Crystal record: Zn2Pb3SnS6 (P3m1)

This crystal was derived from Mg2Pb3SnS6 (P3m1; itself made from PbS by substitution) by replacing Mg by Zn.

VASP relaxed the cell in PBEsol, with PBE PAW potentials (S, Zn, Sn_d, Pb_d), a 450 eV cutoff, Gaussian smearing of 0.1 eV. A copy was also relaxed with the machine-learned potential PET-OMAD-S.

Computing times, on virtual CPUs of a shared Intel Xeon server
Method | k-points | One run
PBEsol (VASP) | 9×9×2 | not given
TM (VASP) | 9×9×2 | not given
r2SCAN (GPAW) | 9×9×2 | 7.3 min on 8 CPUs
HSE06 (VASP) | 8×8×2 | not given
N12-SX (VASP) | 5×5×1 | not given
PET-OMAD-S | n/a | under 1 s on 1 CPU
One run is the wall time to compute the 12-atom cell from scratch, at fixed geometry with those k-points, plus any analysis of its bands, orbitals and charges, which differs between methods. HSE06 (VASP) takes its exact exchange from every second k-point along each axis.

A machine-learned potential finds that this structure, once disturbed, distorts and gains at least 101 meV per atom. The formation energy's elemental references include the S8 molecule.

Formation energy (eV/atom): PBEsol gives −0.473, PET-OMAD-S gives −0.487
Volume per atom (Å³): PBEsol gives 21.91, PET-OMAD-S gives 21.64

It has no band gap in PBEsol. It has none in HSE06 either.

At 0 K, PET-OMAD-S finds it unstable, with imaginary vibration at the zone centre (down to 98i cm⁻¹).

data_Zn2Pb3SnS6
_symmetry_space_group_name_H-M 'P3m1'
_symmetry_Int_Tables_number 156
_cell_length_a 3.916
_cell_length_b 3.916
_cell_length_c 19.798
_cell_angle_alpha 90
_cell_angle_beta 90
_cell_angle_gamma 120
loop_
_atom_site_label
_atom_site_fract_x
_atom_site_fract_y
_atom_site_fract_z
Zn1 0 0 0.5101
Zn2 0.3333 0.6667 0.6489
S1 0.6667 0.3333 0.0835
S2 0 0 0.269
S3 0.3333 0.6667 0.4568
S4 0.6667 0.3333 0.5922
S5 0 0 0.7259
S6 0.3333 0.6667 0.8977
Sn1 0.6667 0.3333 0.8061
Pb1 0 0 0.9851
Pb2 0.3333 0.6667 0.1699
Pb3 0.6667 0.3333 0.3548

Zn has 6 S at 2.49 to 2.78 Å; Sn has 6 S at 2.76 to 2.90 Å; Pb has 6 S at 2.83 to 3.03 Å.